Trigonal Sr3FeNb2O9 from first principles

The starting structure is that of Ba3CdTa2O9 (P-3m1), with Cd replaced by Fe, Ta replaced by Nb, and Ba replaced by Sr.

VASP relaxed the atoms and the lattice in PBE+U, with PBE PAW potentials (O, Fe_pv, Sr_sv, Nb_pv), a 520 eV cutoff, Gaussian smearing of 0.05 eV, U = 5.3 eV on Fe d and 5×5×3 k-points along the computed cell's own vectors. r2SCAN was run once at that geometry, with no U, from the same starting spins. The spins are collinear and spin–orbit coupling is left out, so no moment has an orbital part. An atom's moment is the part within a sphere round it, so the atoms' moments needn't add up to the cell's. In a test, such moments on V to Ni lay typically 0.2 to 0.4 μB from measured ordered moments.

Computing times, on virtual CPUs of a shared Intel Xeon server
Method | k-points | Work | Runs | Total CPU time
PBE+U (VASP) | 5×5×3 | 1 cell of 15 atoms, relaxed | 5 | 4.4 h
r2SCAN (VASP) | 5×5×3 | 1 cell of 15 atoms, fixed geometry | 1 | 23 min
A total includes any relaxation, mostly from another method's geometry, and further runs for band edges, spin states, other properties or references, whose cells and meshes can differ.

A machine-learned potential finds that the relaxed structure, once disturbed, distorts and gains about 11 meV per atom or more. In a metal, r2SCAN tends to overstate moments. The PBE+U formation energy is against the pure elements, each relaxed by the same method but with no U on Fe. It includes the fitted corrections of Wang et al. (2021) that the Materials Project uses: −0.687 eV for each O and −2.256 eV for each Fe. In a test on known compounds, such values lay typically 0.05 eV per atom from measured enthalpies, and over 0.18 in one case of ten. It doesn't show whether the crystal is stable against other compounds.

Property | Method and value
Net spin moment of the 15-atom cell | PBE+U gives 4.00 μB, r2SCAN gives 3.99 μB
Formation energy | PBE+U gives −3.023 eV/atom
Volume | PBE+U gives 13.33 Å³ per atom

In PBE+U the state given has parallel spins, and no gap or one of under 0.1 eV. Its spins started with sizes of 5 μB on Fe and 0.6 μB on Nb. The crystal was relaxed from a start with parallel spins. No other order was tried, so the true one is left open. The relaxation kept the symmetry of the atoms and their starting spins. Any distortions of under 0.02 Å were then averaged out.

The crystal is trigonal, P-3m1 (No. 164), with a = 5.730 Å, c = 7.032 Å. These and the sites are of the conventional cell, and the computed one has 15 atoms.

Element | Site | Position | Spin moment in PBE+U (μB) | Spin moment in r2SCAN (μB)
O | 6i | 0.1673, 0.3346, 0.3316 | 0.06 | 0.07
O | 3e | 0, 1/2, 0 | 0.01 | 0.02
Fe | 1b | 0, 0, 1/2 | 4.13 | 3.89
Sr | 2d | 2/3, 1/3, 0.3372 | 0.00 | 0.00
Sr | 1a | 0, 0, 0 | 0.00 | 0.00
Nb | 2d | 1/3, 2/3, 0.1763 | −0.23 | −0.18